Relaxed structures: Hf3TiO8

In Hf3TiO8, every Ti atom was replaced by Zr or Sn. Each began in the structure of Hf3TiO8, and the atoms and the lattice relaxed within its symmetry.

Hf3TiO8 (Amm2), unstable to distortion according to a learned potential, relaxed in PBEsol:
{"group": "Amm2", "cell": {"a": 3.522, "b": 7.036, "c": 10.33}, "sites": [["Hf", "2a", 0, 0, 0.5007], ["Hf", "4e", 0.5, 0.247, 0.75], ["O", "2b", 0.5, 0, 0.0849], ["O", "2b", 0.5, 0, 0.3492], ["O", "2b", 0.5, 0, 0.6], ["O", "2b", 0.5, 0, 0.8467], ["O", "4d", 0, 0.2399, 0.9076], ["O", "4d", 0, 0.2457, 0.1524], ["Ti", "2a", 0, 0, 0.9986]]}

Hf3SnO8 (Amm2), unstable to distortion according to a learned potential, relaxed in PBEsol:
{"group": "Amm2", "cell": {"a": 3.55, "b": 7.173, "c": 10.472}, "sites": [["Hf", "2a", 0, 0, 0.5018], ["Hf", "4e", 0.5, 0.2495, 0.7504], ["O", "2b", 0.5, 0, 0.0972], ["O", "2b", 0.5, 0, 0.3464], ["O", "2b", 0.5, 0, 0.5969], ["O", "2b", 0.5, 0, 0.8447], ["O", "4d", 0, 0.2458, 0.6542], ["O", "4d", 0, 0.2492, 0.9036], ["Sn", "2a", 0, 0, 0.9967]]}

Hf3SnO8 (Amm2), held on the lattice of Hf3TiO8, relaxed in PBEsol:
{"group": "Amm2", "cell": {"a": 3.522, "b": 7.036, "c": 10.33}, "sites": [["Hf", "2a", 0, 0, 0.5014], ["Hf", "4e", 0.5, 0.249, 0.75], ["O", "2b", 0.5, 0, 0.0995], ["O", "2b", 0.5, 0, 0.3499], ["O", "2b", 0.5, 0, 0.5998], ["O", "2b", 0.5, 0, 0.8482], ["O", "4d", 0, 0.2479, 0.6509], ["O", "4d", 0, 0.2486, 0.9003], ["Sn", "2a", 0, 0, 0.9987]]}
